Relaxed structures: CuNi2TeO6

One point defect at a time was put into CuNi2TeO6: Ni vacancy (site 2 of 2); Ni-on-Te antisite. The perfect cell has 40 atoms. Its lattice was held, and the atoms relaxed.

CuNi2TeO6 (R3), spin-polarized, relaxed in r2SCAN (doubtful):
{"group": "R3", "cell": {"a": 5.105, "c": 13.876}, "sites": [["Cu", "3a", 0, 0, 0.0008], ["Ni", "3a", 0, 0, 0.2868], ["Ni", "3a", 0, 0, 0.7952], ["O", "9b", 0.0063, 0.7071, 0.3945], ["O", "9b", 0.0267, 0.3416, 0.5549], ["Te", "3a", 0, 0, 0.4868]]}

CuNi2TeO6 (R3), spin-polarized, relaxed in PBEsol:
{"group": "R3", "cell": {"a": 5.073, "c": 13.863}, "sites": [["Cu", "3a", 0, 0, 0.9975], ["Ni", "3a", 0, 0, 0.2048], ["Ni", "3a", 0, 0, 0.7131], ["O", "9b", 0.0034, 0.313, 0.1147], ["O", "9b", 0.0429, 0.6861, 0.2757], ["Te", "3a", 0, 0, 0.5143]]}

CuNi2TeO6 (R3), spin-polarized, relaxed in r2SCAN+rVV10:
{"group": "R3", "cell": {"a": 5.098, "c": 13.777}, "sites": [["Cu", "3a", 0, 0, 0.0018], ["Ni", "3a", 0, 0, 0.2075], ["Ni", "3a", 0, 0, 0.715], ["O", "9b", 0.0086, 0.3605, 0.7796], ["O", "9b", 0.0408, 0.6719, 0.2744], ["Te", "3a", 0, 0, 0.5147]]}

A neutral Ni vacancy (site 2 of 2) in CuNi2TeO6 (R3), 40-atom cell, spin-polarized, relaxed in r2SCAN (doubtful):
{"group": "R3", "cell": {"a": 10.21, "c": 13.876}, "sites": [["Cu", "3a", 0, 0, 0.0056], ["Cu", "9b", 0.011, 0.506, 0.0045], ["Ni", "3a", 0, 0, 0.7977], ["Ni", "9b", 0.0018, 0.5001, 0.2915], ["Ni", "9b", 0.163, 0.8271, 0.1378], ["O", "9b", 0, 0.6442, 0.3975], ["O", "9b", 0.0043, 0.3227, 0.2297], ["O", "9b", 0.0091, 0.8493, 0.8928], ["O", "9b", 0.0116, 0.8143, 0.2267], ["O", "9b", 0.0139, 0.1859, 0.7328], ["O", "9b", 0.1634, 0.4845, 0.7379], ["O", "9b", 0.1653, 0.1584, 0.5534], ["O", "9b", 0.1662, 0.018, 0.4017], ["Te", "3a", 0, 0, 0.4787], ["Te", "9b", 0.1667, 0.3344, 0.8273]]}

A neutral Ni vacancy (site 2 of 2) in CuNi2TeO6 (R3), 40-atom cell, spin-polarized, relaxed in PBEsol:
{"group": "R3", "cell": {"a": 10.147, "c": 13.863}, "sites": [["Cu", "3a", 0, 0, 0.9896], ["Cu", "9b", 0.1724, 0.3453, 0.3269], ["Ni", "3a", 0, 0, 0.1987], ["Ni", "9b", 0.0023, 0.5057, 0.1947], ["Ni", "9b", 0.1673, 0.3356, 0.0396], ["O", "9b", 0.0066, 0.6514, 0.604], ["O", "9b", 0.0073, 0.8368, 0.4459], ["O", "9b", 0.0091, 0.1859, 0.9317], ["O", "9b", 0.0138, 0.3372, 0.4375], ["O", "9b", 0.0204, 0.1699, 0.5985], ["O", "9b", 0.1538, 0.682, 0.4421], ["O", "9b", 0.1539, 0.1533, 0.1082], ["O", "9b", 0.1721, 0.4877, 0.9344], ["Te", "3a", 0, 0, 0.5207], ["Te", "9b", 0.0005, 0.5004, 0.5058]]}

A neutral Ni vacancy (site 2 of 2) in CuNi2TeO6 (R3), 40-atom cell, spin-polarized, relaxed in r2SCAN+rVV10:
{"group": "R3", "cell": {"a": 10.196, "c": 13.777}, "sites": [["Cu", "3a", 0, 0, 0.0057], ["Cu", "9b", 0.0109, 0.5071, 0.0054], ["Ni", "3a", 0, 0, 0.7962], ["Ni", "9b", 0.0019, 0.5003, 0.2903], ["Ni", "9b", 0.1622, 0.8265, 0.1377], ["O", "9b", 0.0047, 0.324, 0.2291], ["O", "9b", 0.0091, 0.8491, 0.8923], ["O", "9b", 0.0128, 0.8153, 0.2267], ["O", "9b", 0.0133, 0.1859, 0.7312], ["O", "9b", 0.0247, 0.6908, 0.7298], ["O", "9b", 0.162, 0.4835, 0.7372], ["O", "9b", 0.1647, 0.1591, 0.5514], ["O", "9b", 0.1681, 0.0234, 0.3985], ["Te", "3a", 0, 0, 0.4758], ["Te", "9b", 0.1658, 0.3344, 0.8268]]}

A neutral Ni-on-Te antisite in CuNi2TeO6 (R3), 40-atom cell, spin-polarized, relaxed in r2SCAN (doubtful):
{"group": "R3", "cell": {"a": 10.21, "c": 13.876}, "sites": [["Cu", "3a", 0, 0, 0.504], ["Cu", "9b", 0.166, 0.3334, 0.8383], ["Ni", "3a", 0, 0, 0.298], ["Ni", "3a", 0, 0, 0.8046], ["Ni", "3a", 0, 0, 0.9924], ["Ni", "9b", 0.0089, 0.5097, 0.7868], ["Ni", "9b", 0.1682, 0.3426, 0.636], ["O", "9b", 0.0021, 0.3252, 0.7253], ["O", "9b", 0.005, 0.8252, 0.7279], ["O", "9b", 0.0059, 0.1512, 0.9028], ["O", "9b", 0.0077, 0.8449, 0.3914], ["O", "9b", 0.0205, 0.6795, 0.2336], ["O", "9b", 0.0243, 0.1864, 0.2308], ["O", "9b", 0.1605, 0.4829, 0.2344], ["O", "9b", 0.1757, 0.1531, 0.0611], ["Te", "9b", 0.1669, 0.8304, 0.3243]]}

A neutral Ni-on-Te antisite in CuNi2TeO6 (R3), 40-atom cell, spin-polarized, relaxed in PBEsol:
{"group": "R3", "cell": {"a": 10.147, "c": 13.863}, "sites": [["Cu", "3a", 0, 0, 0.492], ["Cu", "9b", 0.0006, 0.499, 0.4926], ["Ni", "3a", 0, 0, 0.0076], ["Ni", "3a", 0, 0, 0.1933], ["Ni", "3a", 0, 0, 0.6995], ["Ni", "9b", 0.0089, 0.5017, 0.695], ["Ni", "9b", 0.1659, 0.8225, 0.547], ["O", "9b", 0.0006, 0.343, 0.6098], ["O", "9b", 0.0006, 0.1486, 0.0967], ["O", "9b", 0.0034, 0.6845, 0.4327], ["O", "9b", 0.006, 0.1865, 0.4337], ["O", "9b", 0.0211, 0.844, 0.9399], ["O", "9b", 0.158, 0.1568, 0.6095], ["O", "9b", 0.1658, 0.678, 0.9394], ["O", "9b", 0.1794, 0.4857, 0.4378], ["Te", "9b", 0.0034, 0.5037, 0.0095]]}

A neutral Ni-on-Te antisite in CuNi2TeO6 (R3), 40-atom cell, spin-polarized, relaxed in r2SCAN+rVV10 (doubtful):
{"group": "R3", "cell": {"a": 10.196, "c": 13.777}, "sites": [["Cu", "3a", 0, 0, 0.5029], ["Cu", "9b", 0.1662, 0.3337, 0.8371], ["Ni", "3a", 0, 0, 0.2968], ["Ni", "3a", 0, 0, 0.8033], ["Ni", "3a", 0, 0, 0.9917], ["Ni", "9b", 0.0088, 0.5095, 0.7858], ["Ni", "9b", 0.1683, 0.3427, 0.6345], ["O", "9b", 0.0024, 0.3252, 0.725], ["O", "9b", 0.0055, 0.8257, 0.7271], ["O", "9b", 0.0061, 0.1514, 0.9019], ["O", "9b", 0.0075, 0.845, 0.3909], ["O", "9b", 0.0202, 0.6796, 0.2323], ["O", "9b", 0.0238, 0.1861, 0.2299], ["O", "9b", 0.1605, 0.4827, 0.2329], ["O", "9b", 0.1757, 0.1532, 0.0605], ["Te", "9b", 0.1669, 0.8305, 0.3237]]}
